Relaxed structures: HfWO5

A uniaxial stress strained HfWO5 along [001]. Positive strain is tensile. Indices refer to the conventional cell of the ordered crystal (Pmn21). The atoms and the rest of the lattice relaxed, so that the only stress is the imposed one.

HfWO5 (Pmn21), -0.5% uniaxial strain along [001], relaxed in r2SCAN (VASP):
{"group": "Pmn2_1", "cell": {"a": 3.844, "b": 3.93, "c": 13.14}, "sites": [["Hf", "2a", 0, 0.9932, 0.8532], ["O", "2a", 0, 0.0246, 0.6714], ["O", "2a", 0, 0.4733, 0.1507], ["O", "2a", 0, 0.4942, 0.8668], ["O", "2a", 0, 0.9842, 0.0127], ["O", "2a", 0, 0.9972, 0.298], ["W", "2a", 0, 0.922, 0.1472]]}

HfWO5 (Pmn21), -0.5% uniaxial strain along [001], relaxed in PBE (VASP):
{"group": "Pmn2_1", "cell": {"a": 3.869, "b": 3.951, "c": 13.28}, "sites": [["Hf", "2a", 0, 0.9948, 0.8533], ["O", "2a", 0, 0.0223, 0.6706], ["O", "2a", 0, 0.4772, 0.1503], ["O", "2a", 0, 0.4953, 0.8686], ["O", "2a", 0, 0.9854, 0.0127], ["O", "2a", 0, 0.9972, 0.2977], ["W", "2a", 0, 0.9272, 0.1468]]}

HfWO5 (Pmn21), -1% uniaxial strain along [001], relaxed in r2SCAN (VASP):
{"group": "Pmn2_1", "cell": {"a": 3.851, "b": 3.934, "c": 13.074}, "sites": [["Hf", "2a", 0, 0.9928, 0.8532], ["O", "2a", 0, 0.0264, 0.6714], ["O", "2a", 0, 0.4722, 0.1509], ["O", "2a", 0, 0.494, 0.8657], ["O", "2a", 0, 0.984, 0.0126], ["O", "2a", 0, 0.9972, 0.2986], ["W", "2a", 0, 0.9199, 0.1477]]}

HfWO5 (Pmn21), -1% uniaxial strain along [001], relaxed in PBE (VASP):
{"group": "Pmn2_1", "cell": {"a": 3.877, "b": 3.956, "c": 13.213}, "sites": [["Hf", "2a", 0, 0.9946, 0.8532], ["O", "2a", 0, 0.0245, 0.6707], ["O", "2a", 0, 0.4758, 0.1505], ["O", "2a", 0, 0.4952, 0.8676], ["O", "2a", 0, 0.9849, 0.0126], ["O", "2a", 0, 0.997, 0.2982], ["W", "2a", 0, 0.9247, 0.1472]]}

HfWO5 (Pmn21), -1.5% uniaxial strain along [001], relaxed in r2SCAN (VASP):
{"group": "Pmn2_1", "cell": {"a": 3.859, "b": 3.939, "c": 13.008}, "sites": [["Hf", "2a", 0, 0.9924, 0.8531], ["O", "2a", 0, 0.0282, 0.6713], ["O", "2a", 0, 0.4711, 0.1512], ["O", "2a", 0, 0.4939, 0.8646], ["O", "2a", 0, 0.9839, 0.0125], ["O", "2a", 0, 0.9972, 0.2991], ["W", "2a", 0, 0.9178, 0.1482]]}

HfWO5 (Pmn21), -1.5% uniaxial strain along [001], relaxed in PBE (VASP):
{"group": "Pmn2_1", "cell": {"a": 3.885, "b": 3.96, "c": 13.146}, "sites": [["Hf", "2a", 0, 0.9944, 0.853], ["O", "2a", 0, 0.0266, 0.6706], ["O", "2a", 0, 0.4744, 0.1507], ["O", "2a", 0, 0.4951, 0.8667], ["O", "2a", 0, 0.9845, 0.0125], ["O", "2a", 0, 0.997, 0.2988], ["W", "2a", 0, 0.9225, 0.1477]]}

HfWO5 (Pmn21), -1.5% uniaxial strain along [001], other dimensions held, relaxed in r2SCAN (VASP):
{"group": "Pmn2_1", "cell": {"a": 3.836, "b": 3.925, "c": 13.008}, "sites": [["Hf", "2a", 0, 0.9921, 0.8532], ["O", "2a", 0, 0.027, 0.6712], ["O", "2a", 0, 0.4697, 0.1509], ["O", "2a", 0, 0.4934, 0.8661], ["O", "2a", 0, 0.9835, 0.0122], ["O", "2a", 0, 0.9971, 0.2988], ["W", "2a", 0, 0.9183, 0.1477]]}

HfWO5 (Pmn21), -1.5% uniaxial strain along [001], other dimensions held, relaxed in PBE (VASP):
{"group": "Pmn2_1", "cell": {"a": 3.861, "b": 3.947, "c": 13.146}, "sites": [["Hf", "2a", 0, 0.994, 0.8532], ["O", "2a", 0, 0.0254, 0.6705], ["O", "2a", 0, 0.473, 0.1505], ["O", "2a", 0, 0.4947, 0.8678], ["O", "2a", 0, 0.9841, 0.0122], ["O", "2a", 0, 0.9968, 0.2985], ["W", "2a", 0, 0.9227, 0.1473]]}
